Relaxed structures: VPdS2

One point defect at a time was put into VPdS2: S vacancy; S-on-Pd antisite. The perfect cell has 36 atoms. Its lattice was held, and the atoms relaxed.

A neutral S vacancy in VPdS2 (P-6m2), 36-atom cell, relaxed in r2SCAN:
{"group": "R3m", "cell": {"a": 9.391, "c": 22.523}, "sites": [["Pd", "3a", 0, 0, 0.0023], ["Pd", "3a", 0, 0, 0.3319], ["Pd", "3a", 0, 0, 0.6665], ["Pd", "18c", 0.0025, 0.3397, 0.667], ["S", "3a", 0, 0, 0.2286], ["S", "3a", 0, 0, 0.4349], ["S", "3a", 0, 0, 0.5645], ["S", "3a", 0, 0, 0.7678], ["S", "3a", 0, 0, 0.8992], ["S", "18c", 0.0006, 0.3354, 0.5652], ["S", "18c", 0.0007, 0.3293, 0.1016], ["V", "9b", 0.2211, 0.4421, 0.1667], ["V", "9b", 0.2212, 0.1106, 0.833], ["V", "9b", 0.2219, 0.4438, 0.8339]]}

A neutral S vacancy in VPdS2 (P-6m2), 36-atom cell, relaxed in PBEsol:
{"group": "R3m", "cell": {"a": 9.182, "c": 22.47}, "sites": [["Pd", "3a", 0, 0, 0.0023], ["Pd", "3a", 0, 0, 0.3325], ["Pd", "3a", 0, 0, 0.6665], ["Pd", "18c", 0.0012, 0.3376, 0.6668], ["S", "3a", 0, 0, 0.2303], ["S", "3a", 0, 0, 0.4342], ["S", "3a", 0, 0, 0.5652], ["S", "3a", 0, 0, 0.7671], ["S", "3a", 0, 0, 0.9002], ["S", "18c", 0.0002, 0.3354, 0.5658], ["S", "18c", 0.0004, 0.3298, 0.1008], ["V", "9b", 0.2211, 0.1105, 0.8331], ["V", "9b", 0.2213, 0.4426, 0.1666], ["V", "9b", 0.222, 0.111, 0.167]]}

A neutral S vacancy in VPdS2 (P-6m2), 36-atom cell, relaxed in r2SCAN+rVV10:
{"group": "R3m", "cell": {"a": 9.325, "c": 22.512}, "sites": [["Pd", "3a", 0, 0, 0.0031], ["Pd", "3a", 0, 0, 0.332], ["Pd", "3a", 0, 0, 0.6665], ["Pd", "18c", 0.002, 0.339, 0.6669], ["S", "3a", 0, 0, 0.2292], ["S", "3a", 0, 0, 0.4346], ["S", "3a", 0, 0, 0.5648], ["S", "3a", 0, 0, 0.7677], ["S", "3a", 0, 0, 0.8997], ["S", "18c", 0.0004, 0.3354, 0.5653], ["S", "18c", 0.0007, 0.3292, 0.1013], ["V", "9b", 0.2211, 0.1106, 0.833], ["V", "9b", 0.2212, 0.4423, 0.1666], ["V", "9b", 0.2218, 0.1109, 0.1671]]}

A neutral S-on-Pd antisite in VPdS2 (P-6m2), 36-atom cell, relaxed in r2SCAN:
36
Lattice="0 5.4217 7.5078 -4.6953 2.7109 -7.5078 -4.6953 -2.7109 7.5078" pbc="T T T"
S -4.67 2.735 -5.133
V -6.278 1.807 -3.781
V -3.135 1.801 -3.723
V -4.711 4.531 -3.723
S -4.713 2.71 -2.274
S -8.898 0.294 -0.139
Pd -3.418 0.031 0.013
Pd -4.678 2.73 0.009
Pd -1.626 2.821 0.024
Pd -6.386 5.171 0.013
Pd -3.074 5.328 0.024
S -6.279 0 2.306
S -3.182 0.017 2.28
S -7.843 2.709 2.306
S -4.708 2.713 2.291
S -1.584 2.741 2.321
S -6.28 5.382 2.28
S -3.121 5.404 2.321
V -4.713 -0.878 3.762
V -6.269 1.811 3.756
V -3.154 1.817 3.753
V -7.82 4.504 3.762
V -4.707 4.507 3.753
V -1.581 4.519 3.832
S -6.283 0.02 5.239
S -3.131 0.019 5.194
S -7.828 2.695 5.239
S -4.71 2.712 5.229
S -1.595 2.671 5.25
S -6.253 5.426 5.194
S -3.187 5.43 5.25
Pd -3.197 -0.049 7.497
Pd -4.711 2.711 7.531
Pd -6.345 5.403 7.497
S -4.715 2.709 9.833
S -4.627 2.76 12.69

A neutral S-on-Pd antisite in VPdS2 (P-6m2), 36-atom cell, relaxed in PBEsol:
36
Lattice="0 5.3013 7.4901 -4.5911 2.6507 -7.4901 -4.5911 -2.6507 7.4901" pbc="T T T"
S -4.552 2.683 -5.147
V -6.137 1.768 -3.773
V -3.06 1.762 -3.718
V -4.603 4.434 -3.718
S -4.607 2.65 -2.262
Pd -3.288 0.015 0.007
S -8.709 0.283 -0.01
Pd -4.584 2.664 0.005
Pd -1.585 2.708 0.019
Pd -6.23 5.111 0.007
Pd -3.047 5.239 0.019
S -6.13 0 2.289
S -3.102 0.013 2.257
S -7.664 2.657 2.289
S -4.604 2.652 2.271
S -1.55 2.672 2.292
S -6.138 5.273 2.257
S -3.06 5.288 2.292
V -4.602 -0.866 3.747
V -3.082 1.772 3.744
V -7.65 4.413 3.747
V -4.605 4.411 3.744
V -6.132 1.77 3.751
V -1.547 4.417 3.797
S -6.138 0.012 5.24
S -3.061 0.011 5.203
S -7.658 2.644 5.24
S -1.56 2.621 5.245
S -4.605 2.652 5.228
S -6.12 5.309 5.203
S -3.11 5.304 5.245
Pd -3.137 -0.064 7.491
Pd -4.61 2.649 7.503
Pd -6.223 5.281 7.491
S -4.611 2.649 9.778
S -4.549 2.684 12.662

A neutral S-on-Pd antisite in VPdS2 (P-6m2), 36-atom cell, relaxed in r2SCAN+rVV10:
36
Lattice="0 5.3839 7.5039 -4.6626 2.6919 -7.5039 -4.6626 -2.6919 7.5039" pbc="T T T"
S -4.638 2.716 -5.149
V -6.232 1.795 -3.774
V -3.111 1.791 -3.727
V -4.675 4.5 -3.727
S -4.678 2.692 -2.273
S -8.987 0.205 -0.11
Pd -3.345 0.017 0.011
Pd -4.661 2.702 0.006
Pd -1.605 2.786 0.02
Pd -6.328 5.184 0.011
Pd -3.06 5.307 0.02
S -6.227 0.002 2.299
S -3.151 0.014 2.277
S -7.782 2.696 2.299
S -4.674 2.695 2.283
S -1.572 2.721 2.311
S -6.234 5.353 2.277
S -3.1 5.368 2.311
V -4.674 -0.873 3.765
V -6.221 1.802 3.753
V -3.13 1.802 3.751
V -7.764 4.478 3.765
V -4.675 4.478 3.751
V -1.567 4.488 3.818
S -6.237 0.021 5.238
S -3.105 0.018 5.207
S -7.771 2.678 5.238
S -4.675 2.694 5.231
S -1.581 2.66 5.246
S -6.208 5.392 5.207
S -3.158 5.391 5.246
Pd -3.153 -0.039 7.501
Pd -4.678 2.692 7.525
Pd -6.281 5.379 7.501
S -4.678 2.693 9.821
S -4.613 2.73 12.691
